Relaxed structures: TiCoNiSi6

In TiCoNiSi6, one Si atom in 24 (next to 3 Co, 6 Si and 1 Ti) was replaced by Cu or Ge. All runs used one cell of 36 atoms, in which the atoms and the lattice relaxed.

Cu substituting for Si (next to 3 Co, 6 Si and 1 Ti) in TiCoNiSi6 (P3m1), 1 in 24, relaxed in PBE:
{"group": "P3m1", "cell": {"a": 7.373, "c": 10.917}, "sites": [["Co", "1c", "2/3", "1/3", 0.0147], ["Co", "3d", 0.1722, 0.3444, 0.0231], ["Cu", "1a", 0, 0, 0.9135], ["Ni", "1b", "1/3", "2/3", 0.3195], ["Ni", "3d", 0.3346, 0.1673, 0.316], ["Si", "1a", 0, 0, 0.4096], ["Si", "1b", "1/3", "2/3", 0.1031], ["Si", "1b", "1/3", "2/3", 0.5285], ["Si", "1c", "2/3", "1/3", 0.2245], ["Si", "1c", "2/3", "1/3", 0.8075], ["Si", "3d", 0.0002, 0.5001, 0.4108], ["Si", "3d", 0.0006, 0.5003, 0.9257], ["Si", "3d", 0.1643, 0.3286, 0.8113], ["Si", "3d", 0.1664, 0.3327, 0.2309], ["Si", "3d", 0.3301, 0.165, 0.0931], ["Si", "3d", 0.3348, 0.1674, 0.5272], ["Ti", "1a", 0, 0, 0.6622], ["Ti", "3d", 0.0034, 0.5017, 0.6676]]}

Cu substituting for Si (next to 3 Co, 6 Si and 1 Ti) in TiCoNiSi6 (P3m1), 1 in 24, relaxed in r2SCAN:
{"group": "P3m1", "cell": {"a": 7.337, "c": 10.8}, "sites": [["Co", "1c", "2/3", "1/3", 0.0161], ["Co", "3d", 0.1713, 0.3427, 0.0235], ["Cu", "1a", 0, 0, 0.9141], ["Ni", "1b", "1/3", "2/3", 0.3181], ["Ni", "3d", 0.3345, 0.1672, 0.3156], ["Si", "1a", 0, 0, 0.4068], ["Si", "1b", "1/3", "2/3", 0.1013], ["Si", "1b", "1/3", "2/3", 0.5271], ["Si", "1c", "2/3", "1/3", 0.2258], ["Si", "1c", "2/3", "1/3", 0.8089], ["Si", "3d", 0.0002, 0.5001, 0.9287], ["Si", "3d", 0.0003, 0.5002, 0.4076], ["Si", "3d", 0.1648, 0.3295, 0.8124], ["Si", "3d", 0.1664, 0.3329, 0.2315], ["Si", "3d", 0.3306, 0.1653, 0.0937], ["Si", "3d", 0.3348, 0.1674, 0.526], ["Ti", "1a", 0, 0, 0.6625], ["Ti", "3d", 0.0036, 0.5018, 0.6674]]}

Ge substituting for Si (next to 3 Co, 6 Si and 1 Ti) in TiCoNiSi6 (P3m1), 1 in 24, relaxed in PBE:
{"group": "P3m1", "cell": {"a": 7.401, "c": 10.879}, "sites": [["Co", "1c", "2/3", "1/3", 0.0175], ["Co", "3d", 0.1683, 0.3365, 0.0191], ["Ge", "1a", 0, 0, 0.9216], ["Ni", "1b", "1/3", "2/3", 0.3162], ["Ni", "3d", 0.3336, 0.1668, 0.3162], ["Si", "1a", 0, 0, 0.4092], ["Si", "1b", "1/3", "2/3", 0.0971], ["Si", "1b", "1/3", "2/3", 0.5275], ["Si", "1c", "2/3", "1/3", 0.2288], ["Si", "1c", "2/3", "1/3", 0.809], ["Si", "3d", 0.0002, 0.5001, 0.4091], ["Si", "3d", 0.1666, 0.3332, 0.2295], ["Si", "3d", 0.1714, 0.3428, 0.8081], ["Si", "3d", 0.3332, 0.1666, 0.5273], ["Si", "3d", 0.3345, 0.1672, 0.0974], ["Si", "3d", 0.5004, 0.0008, 0.9301], ["Ti", "1a", 0, 0, 0.6647], ["Ti", "3d", 0.5004, 0.0007, 0.6659]]}

Ge substituting for Si (next to 3 Co, 6 Si and 1 Ti) in TiCoNiSi6 (P3m1), 1 in 24, relaxed in r2SCAN:
{"group": "P3m1", "cell": {"a": 7.36, "c": 10.775}, "sites": [["Co", "1c", "2/3", "1/3", 0.0184], ["Co", "3d", 0.1681, 0.3362, 0.0198], ["Ge", "1a", 0, 0, 0.9237], ["Ni", "1b", "1/3", "2/3", 0.3155], ["Ni", "3d", 0.3337, 0.1668, 0.3157], ["Si", "1a", 0, 0, 0.4065], ["Si", "1b", "1/3", "2/3", 0.0969], ["Si", "1b", "1/3", "2/3", 0.5261], ["Si", "1c", "2/3", "1/3", 0.2295], ["Si", "1c", "2/3", "1/3", 0.8101], ["Si", "3d", 0.0002, 0.5001, 0.4064], ["Si", "3d", 0.1666, 0.3332, 0.2299], ["Si", "3d", 0.1711, 0.3422, 0.8094], ["Si", "3d", 0.3333, 0.1666, 0.5262], ["Si", "3d", 0.3346, 0.1673, 0.0974], ["Si", "3d", 0.5004, 0.0008, 0.9325], ["Ti", "1a", 0, 0, 0.6644], ["Ti", "3d", 0.5001, 0.0002, 0.6657]]}
